Relaxed structures: Pb2CdSe3

One point defect at a time was put into Pb2CdSe3: Se vacancy (next to 6 Pb); Pb-on-Cd antisite; Cd interstitial. The perfect cell has 24 atoms. Its lattice was held, and the atoms relaxed.

Pb2CdSe3 (P-3m1), relaxed in HSE06 (our DFT code):
{"group": "P-3m1", "cell": {"a": 4.252, "c": 10.394}, "sites": [["Cd", "1a", 0, 0, 0], ["Pb", "2d", "1/3", "2/3", 0.3247], ["Se", "1b", 0, 0, 0.5], ["Se", "2d", "1/3", "2/3", 0.854]]}

Pb2CdSe3 (P-3m1), relaxed in LDA (CP2K):
{"group": "P-3m1", "cell": {"a": 4.164, "c": 10.106}, "sites": [["Cd", "1a", 0, 0, 0], ["Pb", "2d", "1/3", "2/3", 0.674], ["Se", "1b", 0, 0, 0.5], ["Se", "2d", "1/3", "2/3", 0.1475]]}

A neutral Se vacancy (next to 6 Pb) in Pb2CdSe3 (P-3m1), 24-atom cell, relaxed in HSE06 (our DFT code):
{"group": "P-3m1", "cell": {"a": 8.504, "c": 10.394}, "sites": [["Cd", "1a", 0, 0, 0], ["Cd", "3e", 0, 0.5, 0], ["Pb", "2d", "1/3", "2/3", 0.6755], ["Pb", "6i", 0.1614, 0.3229, 0.3295], ["Se", "2d", "1/3", "2/3", 0.1523], ["Se", "3f", 0, 0.5, 0.5], ["Se", "6i", 0.166, 0.332, 0.8529]]}

A neutral Se vacancy (next to 6 Pb) in Pb2CdSe3 (P-3m1), 24-atom cell, relaxed in PBEsol (VASP):
{"group": "P-3m1", "cell": {"a": 8.425, "c": 10.262}, "sites": [["Cd", "1a", 0, 0, 0], ["Cd", "3e", 0, 0.5, 0], ["Pb", "2d", "1/3", "2/3", 0.6756], ["Pb", "6i", 0.1605, 0.321, 0.3303], ["Se", "2d", "1/3", "2/3", 0.1544], ["Se", "3f", 0, 0.5, 0.5], ["Se", "6i", 0.1662, 0.3324, 0.854]]}

A neutral Se vacancy (next to 6 Pb) in Pb2CdSe3 (P-3m1), 24-atom cell, relaxed in r2SCAN (our DFT code):
{"group": "P-3m1", "cell": {"a": 8.502, "c": 10.418}, "sites": [["Cd", "1a", 0, 0, 0], ["Cd", "3e", 0, 0.5, 0], ["Pb", "2d", "1/3", "2/3", 0.6756], ["Pb", "6i", 0.161, 0.3221, 0.3296], ["Se", "2d", "1/3", "2/3", 0.1537], ["Se", "3f", 0, 0.5, 0.5], ["Se", "6i", 0.1662, 0.3324, 0.8535]]}

A neutral Se vacancy (next to 6 Pb) in Pb2CdSe3 (P-3m1), 24-atom cell, relaxed in LDA (CP2K):
{"group": "P-3m1", "cell": {"a": 8.329, "c": 10.106}, "sites": [["Cd", "1a", 0, 0, 0], ["Cd", "3e", 0, 0.5, 0], ["Pb", "2d", "1/3", "2/3", 0.6738], ["Pb", "6i", 0.1601, 0.3203, 0.3319], ["Se", "2d", "1/3", "2/3", 0.1571], ["Se", "3f", 0, 0.5, 0.5], ["Se", "6i", 0.1662, 0.3324, 0.8518]]}

A neutral Pb-on-Cd antisite in Pb2CdSe3 (P-3m1), 24-atom cell, relaxed in HSE06 (our DFT code):
{"group": "P-3m1", "cell": {"a": 8.504, "c": 10.394}, "sites": [["Cd", "3e", 0, 0.5, 0], ["Pb", "1a", 0, 0, 0], ["Pb", "2d", "1/3", "2/3", 0.672], ["Pb", "6i", 0.1676, 0.3351, 0.3264], ["Se", "1b", 0, 0, 0.5], ["Se", "2d", "1/3", "2/3", 0.1458], ["Se", "3f", 0, 0.5, 0.5], ["Se", "6i", 0.1732, 0.3464, 0.8474]]}

A neutral Pb-on-Cd antisite in Pb2CdSe3 (P-3m1), 24-atom cell, relaxed in PBEsol (VASP):
{"group": "P-3m1", "cell": {"a": 8.425, "c": 10.262}, "sites": [["Cd", "3e", 0, 0.5, 0], ["Pb", "1a", 0, 0, 0], ["Pb", "2d", "1/3", "2/3", 0.6704], ["Pb", "6i", 0.1673, 0.3346, 0.3258], ["Se", "1b", 0, 0, 0.5], ["Se", "2d", "1/3", "2/3", 0.1443], ["Se", "3f", 0, 0.5, 0.5], ["Se", "6i", 0.1733, 0.3467, 0.8474]]}

A neutral Pb-on-Cd antisite in Pb2CdSe3 (P-3m1), 24-atom cell, relaxed in r2SCAN (our DFT code):
{"group": "P-3m1", "cell": {"a": 8.502, "c": 10.418}, "sites": [["Cd", "3e", 0, 0.5, 0], ["Pb", "1a", 0, 0, 0], ["Pb", "2d", "1/3", "2/3", 0.6717], ["Pb", "6i", 0.1675, 0.3349, 0.3261], ["Se", "1b", 0, 0, 0.5], ["Se", "2d", "1/3", "2/3", 0.1458], ["Se", "3f", 0, 0.5, 0.5], ["Se", "6i", 0.1734, 0.3467, 0.8477]]}

A neutral Pb-on-Cd antisite in Pb2CdSe3 (P-3m1), 24-atom cell, relaxed in LDA (CP2K):
{"group": "P-3m1", "cell": {"a": 8.329, "c": 10.106}, "sites": [["Cd", "3e", 0, 0.5, 0], ["Pb", "1a", 0, 0, 0], ["Pb", "2d", "1/3", "2/3", 0.6697], ["Pb", "6i", 0.1672, 0.3344, 0.3273], ["Se", "1b", 0, 0, 0.5], ["Se", "2d", "1/3", "2/3", 0.146], ["Se", "3f", 0, 0.5, 0.5], ["Se", "6i", 0.1724, 0.3447, 0.8454]]}

A neutral Cd interstitial in Pb2CdSe3 (P-3m1), 24-atom cell, relaxed in HSE06 (our DFT code):
{"group": "P3m1", "cell": {"a": 8.504, "c": 10.394}, "sites": [["Cd", "1a", 0, 0, 0.6198], ["Cd", "1b", "1/3", "2/3", 0.0106], ["Cd", "3d", 0.3281, 0.164, 0.0021], ["Pb", "1a", 0, 0, 0.3043], ["Pb", "1c", "2/3", "1/3", 0.6717], ["Pb", "3d", 0.2047, 0.4094, 0.6853], ["Pb", "3d", 0.5051, 0.0103, 0.3182], ["Se", "1a", 0, 0, 0.8723], ["Se", "1b", "1/3", "2/3", 0.4487], ["Se", "1c", "2/3", "1/3", 0.1271], ["Se", "3d", 0.167, 0.334, 0.1458], ["Se", "3d", 0.3339, 0.167, 0.4986], ["Se", "3d", 0.5036, 0.0072, 0.8611]]}

A neutral Cd interstitial in Pb2CdSe3 (P-3m1), 24-atom cell, relaxed in PBEsol (VASP):
{"group": "P3m1", "cell": {"a": 8.425, "c": 10.262}, "sites": [["Cd", "1a", 0, 0, 0.6136], ["Cd", "1b", "1/3", "2/3", 0.008], ["Cd", "3d", 0.3277, 0.1638, 0.0015], ["Pb", "1a", 0, 0, 0.3051], ["Pb", "1c", "2/3", "1/3", 0.6776], ["Pb", "3d", 0.1995, 0.399, 0.681], ["Pb", "3d", 0.5064, 0.0128, 0.317], ["Se", "1a", 0, 0, 0.8697], ["Se", "1b", "1/3", "2/3", 0.459], ["Se", "1c", "2/3", "1/3", 0.1299], ["Se", "3d", 0.167, 0.334, 0.1458], ["Se", "3d", 0.3391, 0.1696, 0.4998], ["Se", "3d", 0.5021, 0.0043, 0.8631]]}

A neutral Cd interstitial in Pb2CdSe3 (P-3m1), 24-atom cell, relaxed in r2SCAN (our DFT code):
{"group": "P3m1", "cell": {"a": 8.502, "c": 10.418}, "sites": [["Cd", "1a", 0, 0, 0.6192], ["Cd", "1b", "1/3", "2/3", 0.0106], ["Cd", "3d", 0.3283, 0.1641, 0.0019], ["Pb", "1a", 0, 0, 0.3044], ["Pb", "1c", "2/3", "1/3", 0.6725], ["Pb", "3d", 0.2041, 0.4081, 0.6847], ["Pb", "3d", 0.5055, 0.0109, 0.318], ["Se", "1a", 0, 0, 0.8718], ["Se", "1b", "1/3", "2/3", 0.4491], ["Se", "1c", "2/3", "1/3", 0.1278], ["Se", "3d", 0.1667, 0.3334, 0.1458], ["Se", "3d", 0.3351, 0.1676, 0.4988], ["Se", "3d", 0.5033, 0.0065, 0.8617]]}

A neutral Cd interstitial in Pb2CdSe3 (P-3m1), 24-atom cell, relaxed in LDA (CP2K):
{"group": "P3m1", "cell": {"a": 8.329, "c": 10.106}, "sites": [["Cd", "1a", 0, 0, 0.6148], ["Cd", "1b", "1/3", "2/3", 0.0083], ["Cd", "3d", 0.3289, 0.1644, 0.0017], ["Pb", "1a", 0, 0, 0.3062], ["Pb", "1c", "2/3", "1/3", 0.6762], ["Pb", "3d", 0.1996, 0.3992, 0.6793], ["Pb", "3d", 0.5058, 0.0117, 0.3181], ["Se", "1a", 0, 0, 0.8722], ["Se", "1b", "1/3", "2/3", 0.4581], ["Se", "1c", "2/3", "1/3", 0.1324], ["Se", "3d", 0.1667, 0.3334, 0.1485], ["Se", "3d", 0.3423, 0.1711, 0.4985], ["Se", "3d", 0.5017, 0.0033, 0.8604]]}
